Relaxed structures: MnNi2

Films of MnNi2 were cut with (001) or (101) faces. Each has the bulk's composition, and bare surfaces. Indices refer to the conventional cell of the ordered crystal (I41/amd). On the cubic axes of the simpler crystal in which Mn and Ni aren't told apart, (001) is of the type {100} and (101) is of the type {610}. The in-plane lattice was held at the bulk's, and all atoms relaxed.

MnNi2 (I41/amd), spin-polarized, relaxed in r2SCAN:
{"group": "I4_1/amd", "origin": 2, "cell": {"a": 3.546, "c": 21.958}, "sites": [["Mn", "8e", 0, 0.25, 0.7954], ["Ni", "8e", 0, 0.25, 0.125], ["Ni", "8e", 0, 0.25, 0.2929]]}

MnNi2 (I41/amd), spin-polarized, relaxed in r2SCAN+rVV10:
{"group": "I4_1/amd", "origin": 2, "cell": {"a": 3.533, "c": 21.863}, "sites": [["Mn", "8e", 0, 0.25, 0.2953], ["Ni", "8e", 0, 0.25, 0.1249], ["Ni", "8e", 0, 0.25, 0.7929]]}

The (001) surface of MnNi2 (I41/amd), 10.8 Å film, spin-polarized, relaxed in r2SCAN:
12
Lattice="3.5462 0 0 0 3.5462 0 0 0 21.9487" pbc="T T F"
Mn 0 1.773 6.387
Ni 1.773 0 6.581
Ni 0 0 8.227
Ni 1.773 1.773 8.223
Ni 1.773 0 10.033
Mn 0 1.773 9.977
Ni 0 0 11.916
Mn 1.773 1.773 11.971
Ni 1.773 0 13.722
Ni 0 1.773 13.725
Ni 0 0 15.368
Mn 1.773 1.773 15.562

The (001) surface of MnNi2 (I41/amd), 10.8 Å film, spin-polarized, relaxed in r2SCAN+rVV10:
12
Lattice="3.5332 0 0 0 3.5332 0 0 0 21.9487" pbc="T T F"
Mn 0 1.767 6.395
Ni 1.767 0 6.59
Ni 0 0 8.237
Ni 1.767 1.767 8.233
Ni 1.767 0 10.037
Mn 0 1.767 9.982
Ni 0 0 11.912
Mn 1.767 1.767 11.966
Ni 1.767 0 13.712
Ni 0 1.767 13.715
Ni 0 0 15.359
Mn 1.767 1.767 15.554

The (101) surface of MnNi2 (I41/amd), 10.4 Å film, spin-polarized, relaxed in r2SCAN:
36
Lattice="3.5462 0 0 -1.7731 11.12 0 0 0 23.0596" pbc="T T F"
Mn 1.773 3.569 6.507
Ni 0 5.341 6.875
Mn 1.773 7.179 6.873
Ni 0 9.193 7.35
Ni 1.773 10.869 7.634
Ni 1.773 1.458 7.932
Ni 0 3.287 8.194
Ni 1.773 5.147 8.444
Ni 0 6.972 8.688
Mn 1.773 8.824 9.051
Ni 0 10.539 9.348
Mn 0 1.141 9.653
Mn 1.773 3.127 9.93
Ni 0 4.869 10.194
Mn 1.773 6.585 10.475
Ni 0 8.484 10.814
Ni 1.773 10.242 11.109
Ni 1.773 0.909 11.398
Ni 0 2.79 11.662
Ni 1.773 4.578 11.951
Ni 0 6.336 12.246
Mn 1.773 8.234 12.584
Ni 0 9.95 12.866
Mn 0 0.572 13.13
Mn 1.773 2.559 13.407
Ni 0 4.28 13.712
Mn 1.773 5.996 14.008
Ni 0 7.848 14.372
Ni 1.773 9.672 14.616
Ni 1.773 0.412 14.865
Ni 0 2.241 15.128
Ni 1.773 3.95 15.426
Ni 0 5.627 15.71
Mn 1.773 7.64 16.187
Ni 0 9.478 16.184
Mn 0 0.131 16.552

The (101) surface of MnNi2 (I41/amd), 10.4 Å film, spin-polarized, relaxed in PBEsol:
36
Lattice="3.5022 0 0 -1.7511 10.9142 0 0 0 23.0596" pbc="T T F"
Mn 1.751 3.517 6.585
Ni 0 5.273 6.897
Mn 1.751 7.046 6.965
Ni 0 8.883 7.452
Ni 1.751 10.638 7.709
Ni 1.751 1.455 8.011
Ni 0 3.23 8.251
Ni 1.751 5.039 8.511
Ni 0 6.81 8.777
Mn 1.751 8.661 9.074
Ni 0 10.35 9.392
Mn 0 1.13 9.65
Mn 1.751 3.053 9.959
Ni 0 4.77 10.237
Mn 1.751 6.469 10.5
Ni 0 8.31 10.809
Ni 1.751 10.064 11.111
Ni 1.751 0.914 11.388
Ni 0 2.717 11.672
Ni 1.751 4.481 11.949
Ni 0 6.235 12.25
Mn 1.751 8.076 12.559
Ni 0 9.775 12.823
Mn 0 0.578 13.1
Mn 1.751 2.501 13.41
Ni 0 4.195 13.668
Mn 1.751 5.884 13.985
Ni 0 7.735 14.282
Ni 1.751 9.507 14.549
Ni 1.751 0.401 14.809
Ni 0 2.176 15.048
Ni 1.751 3.907 15.35
Ni 0 5.663 15.608
Mn 1.751 7.499 16.095
Ni 0 9.272 16.163
Mn 0 0.114 16.475

The (101) surface of MnNi2 (I41/amd), 10.4 Å film, spin-polarized, relaxed in r2SCAN+rVV10:
36
Lattice="3.5332 0 0 -1.7666 11.0731 0 0 0 23.0596" pbc="T T F"
Mn 1.767 3.55 6.513
Ni 0 5.322 6.883
Mn 1.767 7.155 6.88
Ni 0 9.155 7.356
Ni 1.767 10.828 7.64
Ni 1.767 1.452 7.94
Ni 0 3.274 8.204
Ni 1.767 5.126 8.452
Ni 0 6.942 8.698
Mn 1.767 8.787 9.057
Ni 0 10.495 9.356
Mn 0 1.138 9.659
Mn 1.767 3.113 9.935
Ni 0 4.849 10.197
Mn 1.767 6.559 10.479
Ni 0 8.448 10.816
Ni 1.767 10.198 11.111
Ni 1.767 0.906 11.397
Ni 0 2.778 11.662
Ni 1.767 4.558 11.949
Ni 0 6.309 12.244
Mn 1.767 8.197 12.581
Ni 0 9.908 12.862
Mn 0 0.571 13.124
Mn 1.767 2.546 13.4
Ni 0 4.262 13.704
Mn 1.767 5.97 14.003
Ni 0 7.815 14.362
Ni 1.767 9.631 14.608
Ni 1.767 0.41 14.855
Ni 0 2.232 15.12
Ni 1.767 3.929 15.42
Ni 0 5.602 15.704
Mn 1.767 7.602 16.179
Ni 0 9.435 16.176
Mn 0 0.134 16.547
